Mg4TiSiO8 (F-43m)

Mg4TiSiO8 was modelled from Mg4SnSiO8 (F-43m; itself made from Mg2SiO4 by substitution) by replacing Sn by Ti.

The geometry is from PBEsol (VASP, 520 eV cutoff) under symmetry constraints. Single-point runs followed with the hybrid PBE0 (VASP). Values from the machine-learned potential MACE-MPA-0 follow a separate relaxation.

Computing times, on virtual CPUs of a shared server
Method | k-points | One run
PBEsol (VASP) | 5×5×5 | 1.8 min on 1 CPU
PBE0 (VASP) | 3×3×3 | 4.3 min on 6 CPUs
MACE-MPA-0 | n/a | 1.2 s on 1 CPU
One run is the wall time to compute the 14-atom cell from scratch, at fixed geometry with those k-points, plus any analysis of its bands, orbitals and charges, which differs between methods.

Band gap (eV): PBEsol gives 4.65, PBE0 gives 7.30
Formation energy (eV/atom): PBEsol gives −2.928, MACE-MPA-0 gives −2.949
Volume per atom (Å³): PBEsol gives 9.98, MACE-MPA-0 gives 10.32
Mean static permittivity: PBEsol gives 8.9
Bulk modulus (GPa): PBEsol gives 171, MACE-MPA-0 gives 161
Harmonic-mean hole mass (m_e): PBEsol gives 2.14
Long-wavelength refractive index: PBEsol gives 1.86

In PBEsol the gap is direct; the valence edge is mainly O p; the conduction edge is mainly Ti d.

At 0 K, PBEsol finds no imaginary vibration at the zone centre.

The crystal is cubic (F-43m). Its primitive cell in fractional coordinates:
a, b, c = 5.824, 5.824, 5.824 Å; α, β, γ = 60°, 60°, 60°
O 0.1278 0.1278 0.1278
O 0.6167 0.1278 0.1278
O 0.1278 0.1278 0.6167
O 0.1278 0.6167 0.1278
O 0.6316 0.6316 0.6316
O 0.1051 0.6316 0.6316
O 0.6316 0.6316 0.1051
O 0.6316 0.1051 0.6316
Mg 0.3744 0.3744 0.3744
Mg 0.8767 0.3744 0.3744
Mg 0.3744 0.3744 0.8767
Mg 0.3744 0.8767 0.3744
Si 0.75 0.75 0.75
Ti 0 0 0

Mg has 6 O at 2.03 to 2.12 Å; Ti has 4 O at 1.82 Å; Si has 4 O at 1.69 Å.